Relaxed structures: Cd5HgSTe5

In Cd5HgSTe5, every Cd atom was replaced by Mg or Pb. Each began in the structure of Cd5HgSTe5, and the atoms and the lattice relaxed within its symmetry.

Mg5HgSTe5 (Pmm2), relaxed in PBEsol (VASP) (doubtful: two programs disagree under PBEsol):
{"group": "Pmm2", "cell": {"a": 4.513, "b": 4.513, "c": 18.51}, "sites": [["Hg", "1d", 0.5, 0.5, 0.8283], ["Mg", "1a", 0, 0, 0.0062], ["Mg", "1a", 0, 0, 0.3568], ["Mg", "1a", 0, 0, 0.6503], ["Mg", "1d", 0.5, 0.5, 0.1825], ["Mg", "1d", 0.5, 0.5, 0.4759], ["S", "1b", 0, 0.5, 0.4163], ["Te", "1b", 0, 0.5, 0.0943], ["Te", "1b", 0, 0.5, 0.7378], ["Te", "1c", 0.5, 0, 0.2699], ["Te", "1c", 0.5, 0, 0.5628], ["Te", "1c", 0.5, 0, 0.9188]]}

Mg5HgSTe5 (Pmm2), relaxed in r2SCAN (VASP) (doubtful: two programs disagree under PBEsol):
{"group": "Pmm2", "cell": {"a": 4.518, "b": 4.518, "c": 18.699}, "sites": [["Hg", "1d", 0.5, 0.5, 0.8286], ["Mg", "1a", 0, 0, 0.0068], ["Mg", "1a", 0, 0, 0.3557], ["Mg", "1a", 0, 0, 0.6503], ["Mg", "1d", 0.5, 0.5, 0.1821], ["Mg", "1d", 0.5, 0.5, 0.4766], ["S", "1b", 0, 0.5, 0.4161], ["Te", "1b", 0, 0.5, 0.0944], ["Te", "1b", 0, 0.5, 0.737], ["Te", "1c", 0.5, 0, 0.2692], ["Te", "1c", 0.5, 0, 0.5632], ["Te", "1c", 0.5, 0, 0.9201]]}

Mg5HgSTe5 (Pmm2), held on the lattice of Cd5HgSTe5, relaxed in HSE06 (VASP):
{"group": "Pmm2", "cell": {"a": 4.57, "b": 4.57, "c": 19.261}, "sites": [["Hg", "1d", 0.5, 0.5, 0.1711], ["Mg", "1a", 0, 0, 0.3482], ["Mg", "1a", 0, 0, 0.6461], ["Mg", "1a", 0, 0, 0.9941], ["Mg", "1d", 0.5, 0.5, 0.5214], ["Mg", "1d", 0.5, 0.5, 0.8192], ["S", "1c", 0.5, 0, 0.5837], ["Te", "1b", 0, 0.5, 0.0809], ["Te", "1b", 0, 0.5, 0.4351], ["Te", "1b", 0, 0.5, 0.7323], ["Te", "1c", 0.5, 0, 0.2613], ["Te", "1c", 0.5, 0, 0.9066]]}

Mg5HgSTe5 (Pmm2), held on the lattice of Cd5HgSTe5, relaxed in PBEsol (VASP):
{"group": "Pmm2", "cell": {"a": 4.53, "b": 4.531, "c": 19.021}, "sites": [["Hg", "1d", 0.5, 0.5, 0.1714], ["Mg", "1a", 0, 0, 0.3483], ["Mg", "1a", 0, 0, 0.6449], ["Mg", "1a", 0, 0, 0.9945], ["Mg", "1d", 0.5, 0.5, 0.5223], ["Mg", "1d", 0.5, 0.5, 0.8187], ["S", "1c", 0.5, 0, 0.5836], ["Te", "1b", 0, 0.5, 0.0816], ["Te", "1b", 0, 0.5, 0.4356], ["Te", "1b", 0, 0.5, 0.7315], ["Te", "1c", 0.5, 0, 0.2611], ["Te", "1c", 0.5, 0, 0.9066]]}

Mg5HgSTe5 (Pmm2), held on the lattice of Cd5HgSTe5, relaxed in r2SCAN (VASP):
{"group": "Pmm2", "cell": {"a": 4.575, "b": 4.575, "c": 19.192}, "sites": [["Hg", "1d", 0.5, 0.5, 0.8288], ["Mg", "1a", 0, 0, 0.0063], ["Mg", "1a", 0, 0, 0.3543], ["Mg", "1a", 0, 0, 0.6513], ["Mg", "1d", 0.5, 0.5, 0.1813], ["Mg", "1d", 0.5, 0.5, 0.4781], ["S", "1b", 0, 0.5, 0.4162], ["Te", "1b", 0, 0.5, 0.0938], ["Te", "1b", 0, 0.5, 0.7379], ["Te", "1c", 0.5, 0, 0.2682], ["Te", "1c", 0.5, 0, 0.5643], ["Te", "1c", 0.5, 0, 0.9197]]}
